Relaxed structures: Sr3Mg2Au4Ga2

One point defect at a time was put into Sr3Mg2Au4Ga2: Sr vacancy (next to 6 Au and 6 Ga); Sr vacancy (next to 6 Au, 3 Ga and 3 Mg). The perfect cell has 44 atoms. Its lattice was held, and the atoms relaxed.

Sr3Mg2Au4Ga2 (P-3m1), relaxed in PBEsol:
{"group": "P-3m1", "cell": {"a": 4.501, "c": 15.61}, "sites": [["Au", "2d", "1/3", "2/3", 0.386], ["Au", "2d", "1/3", "2/3", 0.8681], ["Ga", "2d", "1/3", "2/3", 0.1341], ["Mg", "2d", "1/3", "2/3", 0.5611], ["Sr", "1a", 0, 0, 0], ["Sr", "2c", 0, 0, 0.2665]]}

A neutral Sr vacancy (next to 6 Au and 6 Ga) in Sr3Mg2Au4Ga2 (P-3m1), 44-atom cell, relaxed in r2SCAN:
{"group": "P-3m1", "cell": {"a": 9.003, "c": 16.091}, "sites": [["Au", "2d", "1/3", "2/3", 0.3894], ["Au", "2d", "1/3", "2/3", 0.8739], ["Au", "6i", 0.167, 0.334, 0.6105], ["Au", "6i", 0.1675, 0.3349, 0.1367], ["Ga", "2d", "1/3", "2/3", 0.1293], ["Ga", "6i", 0.1627, 0.3254, 0.8666], ["Mg", "2d", "1/3", "2/3", 0.5599], ["Mg", "6i", 0.1668, 0.3335, 0.4403], ["Sr", "2c", 0, 0, 0.2689], ["Sr", "3e", 0, 0.5, 0], ["Sr", "6i", 0.0005, 0.5003, 0.7325]]}

A neutral Sr vacancy (next to 6 Au and 6 Ga) in Sr3Mg2Au4Ga2 (P-3m1), 44-atom cell, relaxed in PBEsol:
{"group": "P-3m1", "cell": {"a": 9.002, "c": 15.61}, "sites": [["Au", "2d", "1/3", "2/3", 0.3851], ["Au", "2d", "1/3", "2/3", 0.8754], ["Au", "6i", 0.167, 0.3339, 0.6135], ["Au", "6i", 0.1677, 0.3354, 0.1349], ["Ga", "2d", "1/3", "2/3", 0.1296], ["Ga", "6i", 0.1618, 0.3235, 0.8695], ["Mg", "2d", "1/3", "2/3", 0.5605], ["Mg", "6i", 0.1669, 0.3338, 0.4384], ["Sr", "2c", 0, 0, 0.2669], ["Sr", "3e", 0, 0.5, 0], ["Sr", "6i", 0.0023, 0.5012, 0.7345]]}

A neutral Sr vacancy (next to 6 Au, 3 Ga and 3 Mg) in Sr3Mg2Au4Ga2 (P-3m1), 44-atom cell, relaxed in r2SCAN:
{"group": "P3m1", "cell": {"a": 9.003, "c": 16.091}, "sites": [["Au", "1b", "1/3", "2/3", 0.3786], ["Au", "1b", "1/3", "2/3", 0.8663], ["Au", "1c", "2/3", "1/3", 0.1278], ["Au", "1c", "2/3", "1/3", 0.6039], ["Au", "3d", 0.1654, 0.3308, 0.5999], ["Au", "3d", 0.1701, 0.3401, 0.1371], ["Au", "3d", 0.3291, 0.1646, 0.3722], ["Au", "3d", 0.3311, 0.1656, 0.8668], ["Ga", "1b", "1/3", "2/3", 0.1237], ["Ga", "1c", "2/3", "1/3", 0.8563], ["Ga", "3d", 0.1666, 0.3332, 0.8664], ["Ga", "3d", 0.1963, 0.0982, 0.219], ["Mg", "1b", "1/3", "2/3", 0.5481], ["Mg", "1c", "2/3", "1/3", 0.4289], ["Mg", "3d", 0.1645, 0.3291, 0.4272], ["Mg", "3d", 0.3356, 0.1678, 0.5461], ["Sr", "1a", 0, 0, 0.0097], ["Sr", "1a", 0, 0, 0.7282], ["Sr", "3d", 0.0024, 0.5012, 0.7269], ["Sr", "3d", 0.5016, 0.0032, 0.2584], ["Sr", "3d", 0.5045, 0.009, 0.0003]]}

A neutral Sr vacancy (next to 6 Au, 3 Ga and 3 Mg) in Sr3Mg2Au4Ga2 (P-3m1), 44-atom cell, relaxed in PBEsol:
{"group": "P3m1", "cell": {"a": 9.002, "c": 15.61}, "sites": [["Au", "1a", 0, 0, 0.132], ["Au", "1a", 0, 0, 0.6137], ["Au", "1c", "2/3", "1/3", 0.3765], ["Au", "1c", "2/3", "1/3", 0.8744], ["Au", "3d", 0.0031, 0.5016, 0.6031], ["Au", "3d", 0.1676, 0.3353, 0.8657], ["Au", "3d", 0.1677, 0.3355, 0.3705], ["Au", "3d", 0.504, 0.0079, 0.1327], ["Ga", "1a", 0, 0, 0.8469], ["Ga", "1c", "2/3", "1/3", 0.1141], ["Ga", "3d", 0.2332, 0.4665, 0.2143], ["Ga", "3d", 0.5005, 0.0009, 0.8709], ["Mg", "1a", 0, 0, 0.4305], ["Mg", "1c", "2/3", "1/3", 0.5502], ["Mg", "3d", 0.0061, 0.503, 0.4256], ["Mg", "3d", 0.1643, 0.3287, 0.5492], ["Sr", "1b", "1/3", "2/3", 0.0088], ["Sr", "1b", "1/3", "2/3", 0.7312], ["Sr", "3d", 0.3149, 0.1575, 0.9998], ["Sr", "3d", 0.3323, 0.1661, 0.2574], ["Sr", "3d", 0.3424, 0.1712, 0.7288]]}
